Trigonal BaSrMg4Bi4 from first principles

This crystal was built from BaMg2Bi2 (P-3m1) by making a 1 + 1 superlattice of Ba and Sr (0001) planes.

Structure relaxed by PBE in the program VASP. Also run on that structure: the hybrid HSE06@PBE (GPAW) and rSCAN (GPAW). Relaxed separately: the machine-learned potential MACE-MPA-0.

Computing times, on virtual CPUs of a shared server
Method | k-points | One run
PBE (VASP) | 7×7×2 | not given
rSCAN (GPAW) | 7×7×2 | 13 min on 4 CPUs
HSE06@PBE (GPAW) | 4×4×1 | 2.1 min on 4 CPUs
MACE-MPA-0 | n/a | under 1 s on 1 CPU
One run is the wall time to compute the 10-atom cell from scratch, at fixed geometry with those k-points, plus any analysis of its bands, orbitals and charges, which differs between methods.

Spin-orbit coupling is left out of the properties listed below, though the crystal holds Bi.

The crystal is trigonal (P-3m1). Its primitive cell in fractional coordinates:
a, b, c = 4.886, 4.886, 16.364 Å; α, β, γ = 90°, 90°, 120°
Mg 0.6667 0.3333 0.1822
Mg 0.6667 0.3333 0.694
Mg 0.3333 0.6667 0.306
Mg 0.3333 0.6667 0.8178
Sr 0 0 0
Ba 0 0 0.5
Bi 0.3333 0.6667 0.1232
Bi 0.3333 0.6667 0.6357
Bi 0.6667 0.3333 0.3643
Bi 0.6667 0.3333 0.8768

Band gap (eV): PBE gives 0.40, HSE06@PBE gives 1.00, rSCAN gives 0.98
Formation energy (eV/atom): PBE gives −0.610, MACE-MPA-0 gives −0.600
Volume per atom (Å³): PBE gives 33.83, MACE-MPA-0 gives 33.64
Bulk modulus (GPa): MACE-MPA-0 gives 34
Harmonic-mean electron mass (m_e): PBE gives 0.034
Harmonic-mean hole mass (m_e): PBE gives 0.09

In PBE the gap is direct in this ordered cell; the valence edge is mainly Bi p; the conduction edge is mainly Bi s and Mg s.

At 0 K, MACE-MPA-0 finds no imaginary vibration in a supercell of 40 atoms.